Relaxed structures: NpRh2Ge2

In NpRh2Ge2, every Rh atom was replaced by Ni or Pt. Each began in the structure of NpRh2Ge2, and the atoms and the lattice relaxed within its symmetry.

NpRh2Ge2 (I4/mmm), spin-polarized, relaxed in rVV10:
{"group": "I4/mmm", "cell": {"a": 4.155, "c": 10.676}, "sites": [["Ge", "4e", 0, 0, 0.378], ["Np", "2a", 0, 0, 0], ["Rh", "4d", 0, 0.5, 0.25]]}

NpNi2Ge2 (I4/mmm), spin-polarized, not the ground state, relaxed in PBEsol:
{"group": "I4/mmm", "cell": {"a": 3.987, "c": 9.788}, "sites": [["Ge", "4e", 0, 0, 0.3734], ["Ni", "4d", 0, 0.5, 0.25], ["Np", "2a", 0, 0, 0]]}

NpNi2Ge2 (I4/mmm), spin-polarized, not the ground state, relaxed in rVV10:
{"group": "I4/mmm", "cell": {"a": 4.089, "c": 10.005}, "sites": [["Ge", "4e", 0, 0, 0.372], ["Ni", "4d", 0, 0.5, 0.25], ["Np", "2a", 0, 0, 0]]}

NpPt2Ge2 (I4/mmm), spin-polarized, not the ground state, unstable to distortion according to a learned potential, relaxed in rVV10 (doubtful: it relaxed to a cell whose proportions differ from the given one's by over 8%):
{"group": "I4/mmm", "cell": {"a": 4.353, "c": 10.35}, "sites": [["Ge", "4e", 0, 0, 0.3795], ["Np", "2a", 0, 0, 0], ["Pt", "4d", 0, 0.5, 0.25]]}
